Relaxed structures: CsAgZrF6

One point defect at a time was put into CsAgZrF6: F interstitial; H interstitial. The perfect cell has 27 atoms. Its lattice was held, and the atoms relaxed.

CsAgZrF6 (P312), relaxed in HSE06:
{"group": "P312", "cell": {"a": 6.226, "c": 6.114}, "sites": [["Ag", "1d", "1/3", "2/3", 0.5], ["Cs", "1a", 0, 0, 0], ["F", "6l", 0.4108, 0.0575, 0.6868], ["Zr", "1f", "2/3", "1/3", 0.5]]}

CsAgZrF6 (P312), relaxed in PBEsol:
{"group": "P312", "cell": {"a": 6.112, "c": 6.066}, "sites": [["Ag", "1b", 0, 0, 0.5], ["Cs", "1c", "1/3", "2/3", 0], ["F", "6l", 0.3859, 0.0738, 0.3102], ["Zr", "1f", "2/3", "1/3", 0.5]]}

A neutral F interstitial in CsAgZrF6 (P312), 27-atom cell, spin-polarized, relaxed in HSE06:
28
Lattice="3.0946 -5.3921 6.123 3.0946 5.3921 6.123 -6.2448 0 6.0946" pbc="T T T"
F -1.489 -0.524 2.994
F 1.255 2.188 3.911
F 1.403 -1.869 4.166
F -3.384 -0.336 4.569
Cs -0.16 0.119 6.004
Cs 3.111 5.254 6.241
F 1.168 2.784 7.805
F 2.158 -3.106 7.944
F 2.23 -0.3 8.079
F -1.418 -1.84 8.172
F -3.687 0.027 8.237
F -1.162 1.973 8.306
Zr 3.136 -1.766 9.058
Ag 2.995 1.92 9.113
Zr -3.112 -1.753 9.239
Ag -3.044 1.855 9.156
Zr -0.027 3.679 9.208
Ag 0.055 -3.741 9.264
F -2.049 3.381 10.116
F 3.875 -0.285 10.194
F -2.347 -3.259 10.26
F 1.715 -2.159 10.423
F -2.42 -0.356 10.496
F 0.804 2.38 10.498
Cs 0.019 0.094 12.183
F -1.519 -1.819 13.94
F 2.17 -0.472 14.042
F -1.025 2.591 13.981

A neutral F interstitial in CsAgZrF6 (P312), 27-atom cell, spin-polarized, relaxed in PBEsol:
28
Lattice="3.0375 -5.293 6.0755 3.0375 5.293 6.0755 -6.1303 0 6.0476" pbc="T T T"
F -1.367 -0.49 2.993
F 1.167 2.158 3.926
F 1.332 -1.911 4.141
F -3.288 -0.249 4.547
Cs -0.202 0.087 5.924
Cs 3.036 5.137 6.22
F 1.234 2.726 7.735
F 2.026 -3.038 7.864
F 2.152 -0.247 7.979
F -1.35 -1.879 8.12
F -3.638 -0.033 8.123
F -1.088 2.017 8.172
Zr 3.036 -1.724 8.983
Ag 2.94 1.856 9.022
Ag -2.992 1.819 9.08
Zr 0.016 3.635 9.138
Ag 0.036 -3.668 9.223
Zr -3.064 -1.763 9.168
F 3.76 -0.206 10.103
F -1.924 3.329 10.091
F -2.294 -3.255 10.22
F 1.604 -2.092 10.355
F -2.403 -0.353 10.424
F 0.852 2.35 10.443
Cs 0.015 0.087 12.088
F -1.506 -1.803 13.822
F 2.189 -0.388 13.919
F -1.025 2.47 13.856

A neutral F interstitial in CsAgZrF6 (P312), 27-atom cell, spin-polarized, relaxed in r2SCAN:
28
Lattice="3.058 -5.3286 6.0748 3.058 5.3286 6.0748 -6.1713 0 6.0467" pbc="T T T"
F -1.393 -0.503 2.992
F 1.206 2.152 3.913
F 1.358 -1.903 4.14
F -3.306 -0.296 4.568
Cs -0.214 0.111 5.918
Cs 3.05 5.16 6.23
F 1.183 2.771 7.697
F 2.046 -3.062 7.878
F 2.178 -0.258 8
F -1.362 -1.836 8.119
F -3.657 0.005 8.13
F -1.105 1.953 8.243
Zr 3.071 -1.741 8.987
Ag 2.964 1.893 9.011
Ag -3.013 1.832 9.086
Zr 0.008 3.652 9.142
Ag 0.039 -3.686 9.211
Zr -3.083 -1.756 9.159
F 3.833 -0.244 10.1
F -1.992 3.367 10.058
F -2.302 -3.264 10.185
F 1.665 -2.127 10.381
F -2.438 -0.335 10.424
F 0.865 2.359 10.43
Cs 0.016 0.081 12.071
F -1.51 -1.852 13.814
F -1.032 2.541 13.83
F 2.18 -0.409 13.934

A neutral H interstitial in CsAgZrF6 (P312), 27-atom cell, spin-polarized, relaxed in HSE06:
{"group": "R32", "cell": {"a": 10.784, "c": 18.341}, "sites": [["Ag", "3a", 0, 0, 0], ["Ag", "6c", 0, 0, 0.4062], ["Cs", "9e", 0, 0.6414, 0.5], ["F", "18f", 0.0674, 0.2277, 0.935], ["F", "18f", 0.0817, 0.5003, 0.9335], ["F", "18f", 0.0943, 0.5223, 0.2776], ["H", "3b", 0, 0, 0.5], ["Zr", "9d", 0, 0.3338, 0]]}

A neutral H interstitial in CsAgZrF6 (P312), 27-atom cell, spin-polarized, relaxed in PBEsol:
{"group": "R32", "cell": {"a": 10.586, "c": 18.199}, "sites": [["Ag", "3b", 0, 0, 0.5], ["Ag", "6c", 0, 0, 0.0932], ["Cs", "9d", 0, 0.6426, 0], ["F", "18f", 0.0642, 0.2233, 0.4327], ["F", "18f", 0.084, 0.5025, 0.4331], ["F", "18f", 0.0931, 0.5278, 0.7785], ["H", "3a", 0, 0, 0], ["Zr", "9e", 0, 0.333, 0.5]]}

A neutral H interstitial in CsAgZrF6 (P312), 27-atom cell, spin-polarized, relaxed in r2SCAN:
{"group": "R32", "cell": {"a": 10.657, "c": 18.196}, "sites": [["Ag", "3a", 0, 0, 0], ["Ag", "6c", 0, 0, 0.4053], ["Cs", "9e", 0, 0.6435, 0.5], ["F", "18f", 0.0622, 0.2227, 0.9324], ["F", "18f", 0.0829, 0.2446, 0.2683], ["F", "18f", 0.0922, 0.5255, 0.2771], ["H", "3b", 0, 0, 0.5], ["Zr", "9d", 0, 0.3328, 0]]}
